Relaxed structures: Hf3SeS5

In a sheet of Hf3SeS5, every Hf atom was replaced by Ti, Zr, Sn or Ta. Each began in the structure of Hf3SeS5, and the atoms and the in-plane lattice relaxed within its symmetry.

A sheet of Ti3SeS5, relaxed in PBEsol (VASP):
9
Lattice="5.0446 2.9125 0 -5.0446 2.9125 0 0 0 15.9329" pbc="T T F"
S 0 1.958 6.459
S -1.668 4.846 6.459
S 1.668 4.846 6.459
Ti 0 0.024 7.862
Ti -1.702 2.901 7.862
Ti 1.702 2.901 7.862
S -1.682 0.971 9.299
S 1.682 0.971 9.299
Se 0 3.883 9.478

A sheet of Zr3SeS5, relaxed in PBEsol (VASP):
9
Lattice="5.4745 3.1607 0 -5.4745 3.1607 0 0 0 16.071" pbc="T T F"
S 0 2.125 6.501
S -1.81 5.259 6.501
S 1.81 5.259 6.501
Zr 0 0.019 7.932
Zr -1.841 3.151 7.932
Zr 1.841 3.151 7.932
S -1.825 1.054 9.38
S 1.825 1.054 9.38
Se 0 4.214 9.571

A sheet of Ta3SeS5, relaxed in PBEsol (VASP):
9
Lattice="5.0198 2.8982 0 -5.0198 2.8982 0 0 0 16.023" pbc="T T F"
S 0 1.939 6.394
S -1.667 4.827 6.394
S 1.667 4.827 6.394
Ta 0 0.016 7.913
Ta -1.687 2.89 7.913
Ta 1.687 2.89 7.913
S -1.673 0.966 9.439
S 1.673 0.966 9.439
Se 0 3.864 9.623

A sheet of Ti3SeS5, held on the lattice of Hf3SeS5, relaxed in PBEsol (VASP):
9
Lattice="5.413 3.1252 0 -5.413 3.1252 0 0 0 16.0233" pbc="T T F"
S 0 2.112 6.691
S -1.779 5.194 6.691
S 1.779 5.194 6.691
Ti 0 0.039 7.976
Ti -1.838 3.106 7.976
Ti 1.838 3.106 7.976
S -1.804 1.042 9.305
S 1.804 1.042 9.305
Se 0 4.167 9.492
